Relaxed structures: Lu2Si2O7

In Lu2Si2O7, every Si atom was replaced by Ge or Sn. Each began in the structure of Lu2Si2O7, and the atoms and the lattice relaxed within its symmetry.

Lu2Si2O7 (C2/m), relaxed in PBEsol+D3(BJ) (VASP):
{"group": "C2/m", "cell": {"a": 6.724, "b": 8.773, "c": 4.719, "beta": 101.86}, "sites": [["Lu", "4g", 0, 0.3063, 0], ["O", "2c", 0, 0, 0.5], ["O", "4i", 0.1124, 0.5, 0.2822], ["O", "8j", 0.238, 0.1535, 0.2204], ["Si", "4i", 0.2224, 0, 0.4124]]}

Lu2Si2O7 (C2/m), relaxed in SCAN+rVV10 (VASP):
{"group": "C2/m", "cell": {"a": 6.739, "b": 8.777, "c": 4.72, "beta": 101.9}, "sites": [["Lu", "4g", 0, 0.3061, 0], ["O", "2c", 0, 0, 0.5], ["O", "4i", 0.115, 0.5, 0.2833], ["O", "8j", 0.2374, 0.1522, 0.2214], ["Si", "4i", 0.221, 0, 0.4131]]}

Lu2Si2O7 (C2/m), relaxed in vdW-DF (SIESTA):
{"group": "C2/m", "cell": {"a": 6.899, "b": 8.998, "c": 4.789, "beta": 102.29}, "sites": [["Lu", "4g", 0, 0.307, 0], ["O", "2c", 0, 0, 0.5], ["O", "4i", 0.1151, 0.5, 0.284], ["O", "8j", 0.2364, 0.1518, 0.2201], ["Si", "4i", 0.2198, 0, 0.411]]}

Lu2Ge2O7 (C2/m), relaxed in SCAN+rVV10 (VASP):
{"group": "C2/m", "cell": {"a": 6.846, "b": 8.962, "c": 4.947, "beta": 102.19}, "sites": [["Ge", "4i", 0.2319, 0, 0.4088], ["Lu", "4g", 0, 0.3069, 0], ["O", "2c", 0, 0, 0.5], ["O", "4i", 0.0965, 0.5, 0.2743], ["O", "8j", 0.2401, 0.1615, 0.2115]]}

Lu2Ge2O7 (C2/m), relaxed in HISS (our DFT code):
{"group": "C2/m", "cell": {"a": 6.844, "b": 8.999, "c": 4.937, "beta": 102.38}, "sites": [["Ge", "4i", 0.2298, 0, 0.4079], ["Lu", "4g", 0, 0.3078, 0], ["O", "2c", 0, 0, 0.5], ["O", "4i", 0.0995, 0.5, 0.2771], ["O", "8j", 0.2388, 0.1588, 0.2109]]}

Lu2Sn2O7 (C2/m), relaxed in r2SCAN (our DFT code):
{"group": "C2/m", "cell": {"a": 6.743, "b": 9.495, "c": 5.424, "beta": 101.29}, "sites": [["Lu", "4g", 0, 0.3087, 0], ["O", "2c", 0, 0, 0.5], ["O", "4i", 0.0578, 0.5, 0.2694], ["O", "8j", 0.2336, 0.1748, 0.1966], ["Sn", "4i", 0.2449, 0.5, 0.6074]]}

Lu2Sn2O7 (C2/m), relaxed in PBEsol+D3(BJ) (VASP):
{"group": "C2/m", "cell": {"a": 6.747, "b": 9.409, "c": 5.386, "beta": 101.2}, "sites": [["Lu", "4g", 0, 0.3078, 0], ["O", "2c", 0, 0, 0.5], ["O", "4i", 0.0567, 0.5, 0.266], ["O", "8j", 0.2362, 0.1775, 0.1996], ["Sn", "4i", 0.2441, 0.5, 0.6058]]}

Lu2Sn2O7 (C2/m), relaxed in r2SCAN+D3(BJ)-ATM (our DFT code):
{"group": "C2/m", "cell": {"a": 6.74, "b": 9.461, "c": 5.41, "beta": 101.24}, "sites": [["Lu", "4g", 0, 0.3085, 0], ["O", "2c", 0, 0, 0.5], ["O", "4i", 0.0577, 0.5, 0.2688], ["O", "8j", 0.2342, 0.1754, 0.1979], ["Sn", "4i", 0.2446, 0.5, 0.6066]]}

Lu2Sn2O7 (C2/m), relaxed in SCAN+rVV10 (VASP):
{"group": "C2/m", "cell": {"a": 6.757, "b": 9.453, "c": 5.384, "beta": 101.06}, "sites": [["Lu", "4g", 0, 0.3068, 0], ["O", "2c", 0, 0, 0.5], ["O", "4i", 0.057, 0.5, 0.2667], ["O", "8j", 0.2353, 0.1765, 0.1999], ["Sn", "4i", 0.2439, 0.5, 0.6053]]}

Lu2Sn2O7 (C2/m), relaxed in HSE06 (our DFT code):
{"group": "C2/m", "cell": {"a": 6.739, "b": 9.537, "c": 5.427, "beta": 101.41}, "sites": [["Lu", "4g", 0, 0.3091, 0], ["O", "2c", 0, 0, 0.5], ["O", "4i", 0.0589, 0.5, 0.2717], ["O", "8j", 0.2329, 0.1729, 0.195], ["Sn", "4i", 0.2458, 0.5, 0.6085]]}

Lu2Sn2O7 (C2/m), relaxed in HISS (our DFT code):
{"group": "C2/m", "cell": {"a": 6.724, "b": 9.481, "c": 5.398, "beta": 101.41}, "sites": [["Lu", "4g", 0, 0.3093, 0], ["O", "2c", 0, 0, 0.5], ["O", "4i", 0.0597, 0.5, 0.2726], ["O", "8j", 0.2331, 0.1722, 0.1961], ["Sn", "4i", 0.2463, 0.5, 0.6071]]}

Lu2Sn2O7 (C2/m), relaxed in vdW-DF (SIESTA):
{"group": "C2/m", "cell": {"a": 6.968, "b": 9.737, "c": 5.545, "beta": 101.78}, "sites": [["Lu", "4g", 0, 0.3083, 0], ["O", "2c", 0, 0, 0.5], ["O", "4i", 0.0579, 0.5, 0.2654], ["O", "8j", 0.2365, 0.1766, 0.1961], ["Sn", "4i", 0.2464, 0.5, 0.6081]]}

Lu2Ge2O7 (C2/m), held on the lattice of Lu2Si2O7, relaxed in r2SCAN (our DFT code):
{"group": "C2/m", "cell": {"a": 6.758, "b": 8.831, "c": 4.727, "beta": 102.09}, "sites": [["Ge", "4i", 0.2348, 0, 0.4119], ["Lu", "4g", 0, 0.3019, 0], ["O", "2c", 0, 0, 0.5], ["O", "4i", 0.093, 0.5, 0.2656], ["O", "8j", 0.245, 0.165, 0.2202]]}

Lu2Ge2O7 (C2/m), held on the lattice of Lu2Si2O7, relaxed in PBEsol (our DFT code):
{"group": "C2/m", "cell": {"a": 6.736, "b": 8.82, "c": 4.734, "beta": 102.07}, "sites": [["Ge", "4i", 0.2368, 0, 0.4115], ["Lu", "4g", 0, 0.3015, 0], ["O", "2c", 0, 0, 0.5], ["O", "4i", 0.0896, 0.5, 0.2645], ["O", "8j", 0.2457, 0.1665, 0.2202]]}

Lu2Ge2O7 (C2/m), held on the lattice of Lu2Si2O7, relaxed in SCAN+rVV10 (VASP):
{"group": "C2/m", "cell": {"a": 6.739, "b": 8.779, "c": 4.719, "beta": 101.9}, "sites": [["Ge", "4i", 0.2363, 0, 0.4143], ["Lu", "4g", 0, 0.3003, 0], ["O", "2c", 0, 0, 0.5], ["O", "4i", 0.0916, 0.5, 0.2634], ["O", "8j", 0.2466, 0.1664, 0.2232]]}

Lu2Ge2O7 (C2/m), held on the lattice of Lu2Si2O7, relaxed in HSE06 (our DFT code):
{"group": "C2/m", "cell": {"a": 6.763, "b": 8.872, "c": 4.732, "beta": 102.11}, "sites": [["Ge", "4i", 0.234, 0, 0.4105], ["Lu", "4g", 0, 0.303, 0], ["O", "2c", 0, 0, 0.5], ["O", "4i", 0.0936, 0.5, 0.2676], ["O", "8j", 0.2436, 0.1637, 0.2182]]}

Lu2Ge2O7 (C2/m), held on the lattice of Lu2Si2O7, relaxed in HISS (our DFT code):
{"group": "C2/m", "cell": {"a": 6.744, "b": 8.842, "c": 4.714, "beta": 102.04}, "sites": [["Ge", "4i", 0.2335, 0, 0.4112], ["Lu", "4g", 0, 0.303, 0], ["O", "2c", 0, 0, 0.5], ["O", "4i", 0.0947, 0.5, 0.2681], ["O", "8j", 0.2435, 0.163, 0.2186]]}
